Relaxed structures: BaSrZn2

One point defect at a time was put into BaSrZn2: Ba vacancy; Ba interstitial; O interstitial. The perfect cell has 32 atoms. Its lattice was held, and the atoms relaxed.

BaSrZn2 (P4/mmm), relaxed in r2SCAN:
{"group": "P4/mmm", "cell": {"a": 3.964, "c": 8.009}, "sites": [["Ba", "1a", 0, 0, 0], ["Sr", "1b", 0, 0, 0.5], ["Zn", "2h", 0.5, 0.5, 0.2689]]}

BaSrZn2 (P4/mmm), relaxed in PBEsol:
{"group": "P4/mmm", "cell": {"a": 3.889, "c": 7.866}, "sites": [["Ba", "1a", 0, 0, 0], ["Sr", "1b", 0, 0, 0.5], ["Zn", "2h", 0.5, 0.5, 0.2652]]}

A neutral Ba vacancy in BaSrZn2 (P4/mmm), 32-atom cell, relaxed in r2SCAN:
{"group": "I4/mmm", "cell": {"a": 11.211, "c": 16.017}, "sites": [["Ba", "2b", 0, 0, 0.5], ["Ba", "4c", 0, 0.5, 0], ["Ba", "8h", 0.235, 0.235, 0], ["Sr", "4d", 0, 0.5, 0.25], ["Sr", "4e", 0, 0, 0.2409], ["Sr", "8f", 0.25, 0.25, 0.25], ["Zn", "16n", 0, 0.2498, 0.3658], ["Zn", "16n", 0, 0.2603, 0.1405]]}

A neutral Ba vacancy in BaSrZn2 (P4/mmm), 32-atom cell, relaxed in PBEsol:
{"group": "I4/mmm", "cell": {"a": 11.0, "c": 15.732}, "sites": [["Ba", "2b", 0, 0, 0.5], ["Ba", "4c", 0, 0.5, 0], ["Ba", "8h", 0.2372, 0.2372, 0], ["Sr", "4d", 0, 0.5, 0.25], ["Sr", "4e", 0, 0, 0.2417], ["Sr", "8f", 0.25, 0.25, 0.25], ["Zn", "16n", 0, 0.2487, 0.3683], ["Zn", "16n", 0, 0.2583, 0.1375]]}

A neutral Ba interstitial in BaSrZn2 (P4/mmm), 32-atom cell, relaxed in r2SCAN:
33
Lattice="-7.9272 7.9272 0 -7.9272 -7.9272 0 7.9272 0 8.0087" pbc="T T T"
Ba -4.139 -0.004 0.134
Ba -4.14 3.918 0.134
Ba -5.669 -5.97 2.071
Zn -6.068 1.957 2.131
Zn -5.865 -2.262 2.155
Zn -2.407 -2.267 2.217
Zn -10.334 -1.748 2.218
Zn -10.317 0.795 2.169
Zn -2.061 1.957 2.187
Zn -10.317 3.118 2.169
Zn -5.865 6.176 2.155
Sr -0.298 -0.14 4.008
Sr -7.951 -0.003 4.021
Sr -4.141 0.015 3.979
Sr -7.952 3.917 4.021
Sr -4.141 3.898 3.979
Sr -0.297 4.053 4.008
Sr -4.119 -3.77 4.506
Sr 3.807 -0.244 4.506
Zn -2.057 1.956 5.759
Zn 1.704 1.957 5.758
Zn -2.056 -5.971 5.858
Zn -6.333 -1.972 5.913
Zn -1.908 -2.019 5.861
Zn 1.594 -2.042 5.913
Zn -1.908 5.933 5.861
Zn -6.189 1.957 6.066
Ba -4.062 -0.22 7.635
Ba -4.063 4.135 7.635
Ba -0.317 -3.911 7.984
Ba 7.611 -0.104 7.985
Ba -0.07 -0.014 7.984
Ba -0.07 3.927 7.983

A neutral Ba interstitial in BaSrZn2 (P4/mmm), 32-atom cell, relaxed in PBEsol:
33
Lattice="-7.778 7.778 0 -7.778 -7.778 0 7.778 0 7.8658" pbc="T T T"
Ba -8.09 -3.837 0.003
Ba -0.312 -0.103 0.002
Ba -4.063 -0.004 0.112
Ba -4.061 3.845 0.111
Ba -5.548 -5.859 1.96
Zn -5.763 -2.201 2.091
Zn -10.127 0.763 2.123
Zn -5.954 1.92 2.076
Zn -2.052 1.919 2.114
Zn -10.128 3.082 2.105
Zn -5.764 6.04 2.09
Zn -2.341 -2.167 2.166
Zn -10.119 -1.769 2.17
Sr -0.272 -0.108 3.935
Sr -4.06 0.015 3.922
Sr -7.805 3.844 3.949
Sr -4.062 3.824 3.92
Sr -0.27 3.948 3.935
Sr -7.8 -0.009 3.953
Sr -4.057 -3.716 4.405
Sr 3.715 -0.226 4.408
Zn -2.022 1.922 5.727
Zn 1.67 1.92 5.703
Zn -2.014 -5.862 5.777
Zn -1.877 -1.985 5.755
Zn 1.562 -2.001 5.828
Zn -6.205 -1.937 5.829
Zn -1.88 5.824 5.754
Zn -6.072 1.919 5.978
Ba -3.982 -0.237 7.5
Ba -3.989 4.081 7.495
Ba -0.071 -0.023 7.857
Ba -0.066 3.867 7.854

A neutral O interstitial in BaSrZn2 (P4/mmm), 32-atom cell, relaxed in r2SCAN:
{"group": "I4/mmm", "cell": {"a": 11.211, "c": 16.017}, "sites": [["Ba", "16n", 0, 0.2513, 0.2481], ["O", "2b", 0, 0, 0.5], ["Sr", "8i", 0, 0.2524, 0], ["Sr", "8j", 0, 0.2347, 0.5], ["Zn", "4e", 0, 0, 0.1064], ["Zn", "4e", 0, 0, 0.3729], ["Zn", "8g", 0, 0.5, 0.113], ["Zn", "16m", 0.2493, 0.2493, 0.3843]]}

A neutral O interstitial in BaSrZn2 (P4/mmm), 32-atom cell, relaxed in PBEsol:
{"group": "I4/mmm", "cell": {"a": 11.0, "c": 15.732}, "sites": [["Ba", "16n", 0, 0.2524, 0.248], ["O", "2b", 0, 0, 0.5], ["Sr", "8i", 0, 0.251, 0], ["Sr", "8j", 0, 0.2351, 0.5], ["Zn", "4e", 0, 0, 0.1135], ["Zn", "4e", 0, 0, 0.3694], ["Zn", "8g", 0, 0.5, 0.1133], ["Zn", "16m", 0.2493, 0.2493, 0.3825]]}
